Trigonal PtCu5Co4 from first principles

PtCu5Co4 was built from NiCu5Al4 (P3m1; itself made from Al by substitution) by replacing Ni by Pt, then replacing Al by Co.

Method
Our DFT code relaxed the cell in PBEsol, with our DFT code's soft PAW datasets, plane waves to 420 eV, Gaussian smearing of 0.1 eV. That geometry also served for the hybrid HSE06 (our DFT code). A copy was also relaxed with the machine-learned potential MACE-MPA-0.

Computing times, on virtual CPUs of a shared Intel Xeon server
Method | k-points | One run
PBEsol (our DFT code) | 14×14×2 | 2.6 min on 2 CPUs
r2SCAN (VASP) | 14×14×2 | not given
HSE06 (our DFT code) | 13×13×2 | 3.5 min on 16 CPUs
MACE-MPA-0 | n/a | under 1 s on 1 CPU
PBEsol+DMFT (w2dynamics) | 18×18×2 | not given
One run is the wall time to compute the 10-atom cell from scratch, at fixed geometry with those k-points, plus any analysis of its bands, orbitals and charges, which differs between methods. DMFT's k-points and times are for primitive cells, which can have fewer atoms, and one run covers its bands and all the iterations of its loop.

HSE06 tends to make a metal's bands too wide and its moments too large, so a GGA is often nearer to measurement. Bulk PtCu5Co4 was computed with parallel spins. At its relaxed geometry under PBEsol, one antiparallel start ends within 15 meV per magnetic atom, so the true order is left open.

Structure
data_PtCu5Co4
_symmetry_space_group_name_H-M 'P3m1'
_symmetry_Int_Tables_number 156
_cell_length_a 2.545
_cell_length_b 2.545
_cell_length_c 20.551
_cell_angle_alpha 90
_cell_angle_beta 90
_cell_angle_gamma 120
loop_
_atom_site_label
_atom_site_fract_x
_atom_site_fract_y
_atom_site_fract_z
Co1 0.3333 0.6667 0.1571
Co2 0.3333 0.6667 0.3433
Co3 0 0 0.2501
Co4 0.3333 0.6667 0.5419
Pt1 0.3333 0.6667 0.7497
Cu1 0 0 0.058
Cu2 0 0 0.4428
Cu3 0 0 0.6402
Cu4 0.3333 0.6667 0.9579
Cu5 0 0 0.8588

Properties
Property | PBEsol | HSE06 | MACE-MPA-0
Formation energy (eV/atom) | 0.083 | n/a | 0.055
Spin moment per atom (μB) | 0.64 | 0.75 | n/a
Volume per atom (Å³) | 11.53 | n/a | 12.13
Bulk modulus (GPa) | n/a | n/a | 162

It has no band gap in PBEsol, and the states at the Fermi level are mainly Co d. It has none in HSE06 either. Dynamical mean-field theory (PBEsol+DMFT in w2dynamics; U = 7.3 eV and J = 0.88 eV on Co d) describes the paramagnet at 600 K. Such results depend on U and J. The paramagnet is a metal whose quasiparticles are damped, so its mass enhancement is rough. It has a mass enhancement of 2.6 and unscreened d moments of up to 1.2 μB.

Stability
At 0 K, MACE-MPA-0 finds no imaginary vibration at the zone centre. In PBEsol it is unstable against its elements.